Relaxed structures: TaNbCN

One point defect at a time was put into TaNbCN: C vacancy; N vacancy; B interstitial. The perfect cell has 28 atoms. Its lattice was held, and the atoms relaxed.

A neutral N vacancy in TaNbCN (R3m), 28-atom cell, relaxed in LDA (VASP):
{"group": "R3", "cell": {"a": 8.232, "c": 15.29}, "sites": [["C", "3a", 0, 0, 0.1773], ["C", "9b", 0.0469, 0.8094, 0.8429], ["C", "9b", 0.1417, 0.4289, 0.1786], ["N", "9b", 0.0468, 0.8107, 0.3474], ["N", "9b", 0.1438, 0.4303, 0.6803], ["Nb", "3a", 0, 0, 0.921], ["Nb", "9b", 0.05, 0.8066, 0.5918], ["Nb", "9b", 0.1437, 0.428, 0.9227], ["Ta", "3a", 0, 0, 0.4358], ["Ta", "9b", 0.0489, 0.8103, 0.1003], ["Ta", "9b", 0.1406, 0.4243, 0.4312]]}

A neutral B interstitial in TaNbCN (R3m), 28-atom cell, relaxed in LDA (VASP):
29
Lattice="-6.2995 2.5413 -1.5557 -3.6124 -5.0825 -3.1113 -4.5081 -2.5413 4.667" pbc="T T T"
Nb -7.198 -2.473 -3.152
Ta -3.618 -5.018 -3.085
N -9.07 -1.16 -3.111
C -5.354 -3.693 -3.045
Ta -9.989 -2.499 -1.582
Ta -4.546 -2.262 -1.558
N -4.494 -0.178 -1.564
Nb -6.221 -4.963 -1.533
N -8.147 -3.768 -1.536
C -6.476 -1.274 -1.55
Nb -8.011 0.084 -1.548
C -10.823 -3.787 -0.057
C -5.342 -3.684 -0.056
N -7.247 -6.305 -0.008
Ta -9.117 -5.081 -0.019
N -9.04 -1.26 -0.043
C -7.204 1.339 -0.001
Nb -7.131 -2.51 0.05
Ta -5.521 0.052 0.147
N -3.53 -1.307 0.222
N -8.052 -3.902 1.342
Ta -10.025 -2.501 1.399
Nb -6.241 -5.03 1.507
Nb -8.099 0.063 1.535
Ta -4.582 -2.542 1.567
C -6.328 -1.257 1.585
C -5.382 -3.769 3.124
B -9.012 -1.282 3.111
Nb -7.015 -2.467 3.191
